Relaxed structures: HfZr2TiO8

Biaxial strain was applied to HfZr2TiO8 in the (010) plane. Positive strain is tensile. Indices refer to the conventional cell of the ordered crystal (C222). On the tetragonal axes of the simpler crystal in which Ti and Hf aren't told apart, (010) is of the type {001}. The atoms and the rest of the lattice relaxed, so that the only stress is the imposed one.

HfZr2TiO8 (C222), -3% biaxial strain in the (010) plane, relaxed in PBEsol (VASP):
{"group": "C222", "cell": {"a": 5.39, "b": 10.839, "c": 5.396}, "sites": [["Hf", "2a", 0, 0, 0], ["O", "4g", 0, 0.1933, 0], ["O", "4h", 0, 0.31, 0.5], ["O", "8l", 0.2429, 0.4533, 0.7416], ["Ti", "2c", 0, 0.5, 0.5], ["Zr", "4k", 0.25, 0.25, 0.7458]]}

HfZr2TiO8 (C222), -3% biaxial strain in the (010) plane, relaxed in LDA (SIESTA):
{"group": "C222", "cell": {"a": 5.35, "b": 10.803, "c": 5.358}, "sites": [["Hf", "2a", 0, 0, 0], ["O", "4g", 0, 0.1929, 0], ["O", "4h", 0, 0.3108, 0.5], ["O", "8l", 0.2429, 0.453, 0.7413], ["Ti", "2c", 0, 0.5, 0.5], ["Zr", "4k", 0.25, 0.25, 0.7457]]}

HfZr2TiO8 (C222), -1.5% biaxial strain in the (010) plane, relaxed in PBEsol (VASP):
{"group": "C222", "cell": {"a": 5.473, "b": 10.608, "c": 5.479}, "sites": [["Hf", "2a", 0, 0, 0], ["O", "4g", 0, 0.1965, 0], ["O", "4h", 0, 0.308, 0.5], ["O", "8l", 0.2434, 0.4559, 0.7419], ["Ti", "2c", 0, 0.5, 0.5], ["Zr", "4k", 0.25, 0.25, 0.7455]]}

HfZr2TiO8 (C222), -1.5% biaxial strain in the (010) plane, relaxed in LDA (SIESTA):
{"group": "C222", "cell": {"a": 5.433, "b": 10.575, "c": 5.44}, "sites": [["Hf", "2a", 0, 0, 0], ["O", "4g", 0, 0.1961, 0], ["O", "4h", 0, 0.3088, 0.5], ["O", "8l", 0.2433, 0.4557, 0.7416], ["Ti", "2c", 0, 0.5, 0.5], ["Zr", "4k", 0.25, 0.25, 0.7455]]}

HfZr2TiO8 (C222), +1.5% biaxial strain in the (010) plane, relaxed in PBEsol (VASP):
{"group": "C222", "cell": {"a": 5.64, "b": 10.188, "c": 5.646}, "sites": [["Hf", "2a", 0, 0, 0], ["O", "4g", 0, 0.2028, 0], ["O", "4h", 0, 0.304, 0.5], ["O", "8l", 0.2445, 0.4609, 0.7425], ["Ti", "2c", 0, 0.5, 0.5], ["Zr", "4k", 0.25, 0.25, 0.7453]]}

HfZr2TiO8 (C222), +1.5% biaxial strain in the (010) plane, relaxed in LDA (SIESTA):
{"group": "C222", "cell": {"a": 5.599, "b": 10.139, "c": 5.606}, "sites": [["Hf", "2a", 0, 0, 0], ["O", "4g", 0, 0.2027, 0], ["O", "4h", 0, 0.3045, 0.5], ["O", "8l", 0.2443, 0.461, 0.7422], ["Ti", "2c", 0, 0.5, 0.5], ["Zr", "4k", 0.25, 0.25, 0.7452]]}

HfZr2TiO8 (C222), +3% biaxial strain in the (010) plane, relaxed in PBEsol (VASP):
{"group": "C222", "cell": {"a": 5.723, "b": 10.011, "c": 5.73}, "sites": [["Hf", "2a", 0, 0, 0], ["O", "4g", 0, 0.2057, 0], ["O", "4h", 0, 0.3022, 0.5], ["O", "8l", 0.2451, 0.463, 0.7429], ["Ti", "2c", 0, 0.5, 0.5], ["Zr", "4k", 0.25, 0.25, 0.7453]]}

HfZr2TiO8 (C222), +3% biaxial strain in the (010) plane, relaxed in LDA (SIESTA):
{"group": "C222", "cell": {"a": 5.681, "b": 9.945, "c": 5.689}, "sites": [["Hf", "2a", 0, 0, 0], ["O", "4g", 0, 0.2058, 0], ["O", "4h", 0, 0.3024, 0.5], ["O", "8l", 0.2448, 0.4634, 0.7425], ["Ti", "2c", 0, 0.5, 0.5], ["Zr", "4k", 0.25, 0.25, 0.7453]]}

HfZr2TiO8 (C222), +3% biaxial strain in the (010) plane, other dimensions held, relaxed in PBEsol (VASP):
{"group": "C222", "cell": {"a": 5.723, "b": 10.387, "c": 5.73}, "sites": [["Hf", "2a", 0, 0, 0], ["O", "4g", 0, 0.2007, 0], ["O", "4h", 0, 0.3055, 0.5], ["O", "8l", 0.2447, 0.4585, 0.7428], ["Ti", "2c", 0, 0.5, 0.5], ["Zr", "4k", 0.25, 0.25, 0.7455]]}

HfZr2TiO8 (C222), +3% biaxial strain in the (010) plane, other dimensions held, relaxed in LDA (SIESTA):
{"group": "C222", "cell": {"a": 5.681, "b": 10.342, "c": 5.689}, "sites": [["Hf", "2a", 0, 0, 0], ["O", "4g", 0, 0.2005, 0], ["O", "4h", 0, 0.306, 0.5], ["O", "8l", 0.2444, 0.4585, 0.7424], ["Ti", "2c", 0, 0.5, 0.5], ["Zr", "4k", 0.25, 0.25, 0.7454]]}
